Relaxed structures: TiCoSi

The amount of Ge in TiCoSi was varied, by putting it in place of one Si atom (next to 3 Co and 6 Ti) in cells of 27 and 18 atoms. In each cell the atoms and the lattice relaxed.

Ge substituting for Si (next to 3 Co and 6 Ti) in TiCoSi (P-62m), 11.1% Ge, spin-polarized, relaxed in PBE (VASP):
{"group": "R3", "cell": {"a": 10.471, "c": 11.132}, "sites": [["Co", "9b", 0.1587, 0.4085, 0.3334], ["Co", "9b", 0.1615, 0.4147, 0.6664], ["Co", "9b", 0.1634, 0.4141, 0.0001], ["Ge", "3a", 0, 0, 0.6661], ["Si", "3a", 0, 0, 0.0007], ["Si", "3a", 0, 0, 0.3332], ["Si", "9b", 0.0002, 0.3324, 0.1666], ["Si", "9b", 0.0008, 0.6654, 0.3333], ["Ti", "9b", 0.0435, 0.8545, 0.1672], ["Ti", "9b", 0.0452, 0.8551, 0.8354], ["Ti", "9b", 0.0454, 0.8544, 0.4974]]}
